Relaxed structures: Mg2SiO4

In Mg2SiO4, one Mg atom in 12 (site 2 of 2) was replaced by Zn or Pt. All runs used one cell of 42 atoms, in which the atoms and the lattice relaxed.

Zn substituting for Mg (site 2 of 2) in Mg2SiO4 (P-3m1), 1 in 12, relaxed in HSE06:
{"group": "P-1", "cell": {"a": 7.632, "b": 7.634, "c": 7.636, "alpha": 84.92, "beta": 84.93, "gamma": 84.88}, "sites": [["Mg", "1f", 0.5, 0, 0.5], ["Mg", "1g", 0, 0.5, 0.5], ["Mg", "1h", 0.5, 0.5, 0.5], ["Mg", "2i", 0.1664, 0.1656, 0.1671], ["Mg", "2i", 0.1665, 0.1664, 0.6666], ["Mg", "2i", 0.1671, 0.6664, 0.1666], ["Mg", "2i", 0.3336, 0.8326, 0.8329], ["O", "2i", 0.0519, 0.2411, 0.43], ["O", "2i", 0.0778, 0.4116, 0.7448], ["O", "2i", 0.0922, 0.9036, 0.2813], ["O", "2i", 0.0971, 0.7189, 0.9077], ["O", "2i", 0.2368, 0.6145, 0.4252], ["O", "2i", 0.2376, 0.4286, 0.0522], ["O", "2i", 0.2549, 0.9214, 0.588], ["O", "2i", 0.2812, 0.092, 0.9031], ["O", "2i", 0.3837, 0.5743, 0.7602], ["O", "2i", 0.4096, 0.7488, 0.079], ["O", "2i", 0.4256, 0.2362, 0.6146], ["O", "2i", 0.43, 0.0533, 0.2416], ["Si", "2i", 0.1424, 0.8088, 0.4754], ["Si", "2i", 0.1902, 0.5242, 0.8573], ["Si", "2i", 0.4754, 0.1411, 0.8085], ["Zn", "1e", 0.5, 0.5, 0]]}

Zn substituting for Mg (site 2 of 2) in Mg2SiO4 (P-3m1), 1 in 12, relaxed in PBEsol:
{"group": "P-1", "cell": {"a": 7.635, "b": 7.643, "c": 7.648, "alpha": 84.78, "beta": 84.84, "gamma": 84.68}, "sites": [["Mg", "1f", 0.5, 0, 0.5], ["Mg", "1g", 0, 0.5, 0.5], ["Mg", "1h", 0.5, 0.5, 0.5], ["Mg", "2i", 0.1662, 0.1662, 0.6668], ["Mg", "2i", 0.1665, 0.1653, 0.1671], ["Mg", "2i", 0.1677, 0.6658, 0.1668], ["Mg", "2i", 0.3342, 0.8321, 0.833], ["O", "2i", 0.0528, 0.2409, 0.429], ["O", "2i", 0.0772, 0.411, 0.7443], ["O", "2i", 0.0925, 0.9043, 0.2804], ["O", "2i", 0.0964, 0.7195, 0.9078], ["O", "2i", 0.2381, 0.6132, 0.4256], ["O", "2i", 0.2381, 0.427, 0.0533], ["O", "2i", 0.2557, 0.9218, 0.5888], ["O", "2i", 0.2802, 0.0918, 0.9041], ["O", "2i", 0.3852, 0.5738, 0.7593], ["O", "2i", 0.4093, 0.7477, 0.0784], ["O", "2i", 0.4254, 0.2372, 0.6137], ["O", "2i", 0.4287, 0.0541, 0.2415], ["Si", "2i", 0.1429, 0.809, 0.4759], ["Si", "2i", 0.1903, 0.5235, 0.8572], ["Si", "2i", 0.4756, 0.1415, 0.8089], ["Zn", "1e", 0.5, 0.5, 0]]}

Zn substituting for Mg (site 2 of 2) in Mg2SiO4 (P-3m1), 1 in 12, relaxed in r2SCAN:
{"group": "P-1", "cell": {"a": 7.625, "b": 7.628, "c": 7.632, "alpha": 84.84, "beta": 84.87, "gamma": 84.77}, "sites": [["Mg", "1f", 0.5, 0, 0.5], ["Mg", "1g", 0, 0.5, 0.5], ["Mg", "1h", 0.5, 0.5, 0.5], ["Mg", "2i", 0.1664, 0.1663, 0.6667], ["Mg", "2i", 0.1665, 0.1655, 0.1671], ["Mg", "2i", 0.1674, 0.6662, 0.1667], ["Mg", "2i", 0.3339, 0.8324, 0.833], ["O", "2i", 0.0523, 0.2411, 0.4296], ["O", "2i", 0.0777, 0.4115, 0.7448], ["O", "2i", 0.0923, 0.9038, 0.2809], ["O", "2i", 0.0968, 0.7192, 0.9078], ["O", "2i", 0.2374, 0.6138, 0.4253], ["O", "2i", 0.2379, 0.4279, 0.0527], ["O", "2i", 0.2551, 0.9214, 0.5881], ["O", "2i", 0.2807, 0.0918, 0.9035], ["O", "2i", 0.3844, 0.5741, 0.7598], ["O", "2i", 0.4097, 0.7486, 0.0789], ["O", "2i", 0.4255, 0.2366, 0.6141], ["O", "2i", 0.4295, 0.0537, 0.2416], ["Si", "2i", 0.1426, 0.8088, 0.4756], ["Si", "2i", 0.1903, 0.524, 0.8573], ["Si", "2i", 0.4754, 0.1411, 0.8086], ["Zn", "1e", 0.5, 0.5, 0]]}

Zn substituting for Mg (site 2 of 2) in Mg2SiO4 (P-3m1), 1 in 12, relaxed in r2SCAN+D3(BJ)-ATM:
{"group": "P-1", "cell": {"a": 7.602, "b": 7.605, "c": 7.609, "alpha": 84.76, "beta": 84.78, "gamma": 84.68}, "sites": [["Mg", "1f", 0.5, 0, 0.5], ["Mg", "1g", 0, 0.5, 0.5], ["Mg", "1h", 0.5, 0.5, 0.5], ["Mg", "2i", 0.1664, 0.1664, 0.6666], ["Mg", "2i", 0.1664, 0.1655, 0.167], ["Mg", "2i", 0.1674, 0.6661, 0.1667], ["Mg", "2i", 0.3339, 0.8324, 0.8329], ["O", "2i", 0.0527, 0.2411, 0.4292], ["O", "2i", 0.0776, 0.4114, 0.7446], ["O", "2i", 0.0923, 0.9042, 0.2804], ["O", "2i", 0.0964, 0.7197, 0.9078], ["O", "2i", 0.2378, 0.4275, 0.0531], ["O", "2i", 0.2378, 0.6134, 0.4253], ["O", "2i", 0.2552, 0.9215, 0.5882], ["O", "2i", 0.2802, 0.0918, 0.9039], ["O", "2i", 0.3847, 0.5742, 0.7594], ["O", "2i", 0.4096, 0.7485, 0.0788], ["O", "2i", 0.4254, 0.237, 0.6137], ["O", "2i", 0.4291, 0.0542, 0.2416], ["Si", "2i", 0.1426, 0.8088, 0.4756], ["Si", "2i", 0.1902, 0.5239, 0.8573], ["Si", "2i", 0.4754, 0.1412, 0.8086], ["Zn", "1e", 0.5, 0.5, 0]]}

Pt substituting for Mg (site 2 of 2) in Mg2SiO4 (P-3m1), 1 in 12, spin-polarized, relaxed in HSE06:
{"group": "P-1", "cell": {"a": 7.663, "b": 7.667, "c": 7.702, "alpha": 84.55, "beta": 84.95, "gamma": 84.81}, "sites": [["Mg", "1e", 0.5, 0.5, 0], ["Mg", "1g", 0, 0.5, 0.5], ["Mg", "1h", 0.5, 0.5, 0.5], ["Mg", "2i", 0.163, 0.1674, 0.1644], ["Mg", "2i", 0.1667, 0.6652, 0.1668], ["Mg", "2i", 0.1678, 0.1694, 0.6685], ["Mg", "2i", 0.3315, 0.8343, 0.8334], ["O", "2i", 0.0571, 0.2438, 0.4329], ["O", "2i", 0.0778, 0.4143, 0.7463], ["O", "2i", 0.0923, 0.9017, 0.2811], ["O", "2i", 0.0946, 0.7182, 0.9092], ["O", "2i", 0.2349, 0.6151, 0.4267], ["O", "2i", 0.2366, 0.919, 0.5976], ["O", "2i", 0.2413, 0.4297, 0.0507], ["O", "2i", 0.2787, 0.0932, 0.9025], ["O", "2i", 0.3836, 0.5778, 0.7645], ["O", "2i", 0.4112, 0.7422, 0.0746], ["O", "2i", 0.4247, 0.251, 0.6276], ["O", "2i", 0.427, 0.049, 0.2217], ["Pt", "1f", 0.5, 0, 0.5], ["Si", "2i", 0.1368, 0.807, 0.4751], ["Si", "2i", 0.1905, 0.5257, 0.8581], ["Si", "2i", 0.4742, 0.1459, 0.8172]]}

Pt substituting for Mg (site 2 of 2) in Mg2SiO4 (P-3m1), 1 in 12, spin-polarized, relaxed in PBEsol:
{"group": "P-1", "cell": {"a": 7.672, "b": 7.687, "c": 7.692, "alpha": 84.51, "beta": 84.52, "gamma": 84.63}, "sites": [["Mg", "1e", 0.5, 0.5, 0], ["Mg", "1g", 0, 0.5, 0.5], ["Mg", "1h", 0.5, 0.5, 0.5], ["Mg", "2i", 0.1618, 0.1674, 0.1651], ["Mg", "2i", 0.166, 0.6656, 0.1659], ["Mg", "2i", 0.1696, 0.1693, 0.6669], ["Mg", "2i", 0.3334, 0.834, 0.8315], ["O", "2i", 0.0585, 0.2436, 0.4306], ["O", "2i", 0.0781, 0.4133, 0.745], ["O", "2i", 0.0912, 0.9024, 0.2798], ["O", "2i", 0.0946, 0.7189, 0.9083], ["O", "2i", 0.2353, 0.6142, 0.4258], ["O", "2i", 0.2369, 0.9193, 0.5975], ["O", "2i", 0.2412, 0.4289, 0.051], ["O", "2i", 0.2783, 0.0926, 0.903], ["O", "2i", 0.3858, 0.5771, 0.762], ["O", "2i", 0.4106, 0.742, 0.0733], ["O", "2i", 0.4239, 0.05, 0.2215], ["O", "2i", 0.4261, 0.2525, 0.6266], ["Pt", "1f", 0.5, 0, 0.5], ["Si", "2i", 0.1366, 0.8072, 0.4748], ["Si", "2i", 0.191, 0.5251, 0.8568], ["Si", "2i", 0.4754, 0.1458, 0.8175]]}

Pt substituting for Mg (site 2 of 2) in Mg2SiO4 (P-3m1), 1 in 12, spin-polarized, relaxed in r2SCAN:
{"group": "P-1", "cell": {"a": 7.658, "b": 7.668, "c": 7.699, "alpha": 84.46, "beta": 84.79, "gamma": 84.73}, "sites": [["Mg", "1e", 0.5, 0.5, 0], ["Mg", "1g", 0, 0.5, 0.5], ["Mg", "1h", 0.5, 0.5, 0.5], ["Mg", "2i", 0.1627, 0.1672, 0.1646], ["Mg", "2i", 0.1666, 0.6651, 0.1666], ["Mg", "2i", 0.1681, 0.1695, 0.6684], ["Mg", "2i", 0.3317, 0.8344, 0.833], ["O", "2i", 0.058, 0.2439, 0.4324], ["O", "2i", 0.0779, 0.4143, 0.7461], ["O", "2i", 0.0921, 0.9019, 0.2806], ["O", "2i", 0.0945, 0.7185, 0.9091], ["O", "2i", 0.2351, 0.6148, 0.4266], ["O", "2i", 0.2354, 0.9189, 0.5981], ["O", "2i", 0.2414, 0.4293, 0.0508], ["O", "2i", 0.278, 0.0931, 0.903], ["O", "2i", 0.3844, 0.5779, 0.7636], ["O", "2i", 0.4111, 0.742, 0.074], ["O", "2i", 0.4248, 0.2522, 0.6282], ["O", "2i", 0.4262, 0.0491, 0.2205], ["Pt", "1f", 0.5, 0, 0.5], ["Si", "2i", 0.1365, 0.807, 0.475], ["Si", "2i", 0.1906, 0.5257, 0.8578], ["Si", "2i", 0.4742, 0.1462, 0.818]]}

Pt substituting for Mg (site 2 of 2) in Mg2SiO4 (P-3m1), 1 in 12, spin-polarized, relaxed in r2SCAN+D3(BJ)-ATM:
{"group": "P-1", "cell": {"a": 7.635, "b": 7.646, "c": 7.673, "alpha": 84.39, "beta": 84.66, "gamma": 84.64}, "sites": [["Mg", "1e", 0.5, 0.5, 0], ["Mg", "1g", 0, 0.5, 0.5], ["Mg", "1h", 0.5, 0.5, 0.5], ["Mg", "2i", 0.1626, 0.1672, 0.1647], ["Mg", "2i", 0.1666, 0.6651, 0.1666], ["Mg", "2i", 0.1682, 0.1695, 0.6683], ["Mg", "2i", 0.3318, 0.8344, 0.833], ["O", "2i", 0.0587, 0.2439, 0.4317], ["O", "2i", 0.0778, 0.4143, 0.7459], ["O", "2i", 0.092, 0.9022, 0.2801], ["O", "2i", 0.0942, 0.7189, 0.9092], ["O", "2i", 0.2352, 0.9189, 0.5983], ["O", "2i", 0.2354, 0.6143, 0.4265], ["O", "2i", 0.2415, 0.4289, 0.0512], ["O", "2i", 0.2774, 0.093, 0.9035], ["O", "2i", 0.385, 0.578, 0.763], ["O", "2i", 0.411, 0.7419, 0.0739], ["O", "2i", 0.4248, 0.2526, 0.6279], ["O", "2i", 0.4257, 0.0495, 0.2202], ["Pt", "1f", 0.5, 0, 0.5], ["Si", "2i", 0.1364, 0.807, 0.4751], ["Si", "2i", 0.1907, 0.5256, 0.8576], ["Si", "2i", 0.4742, 0.1462, 0.8182]]}
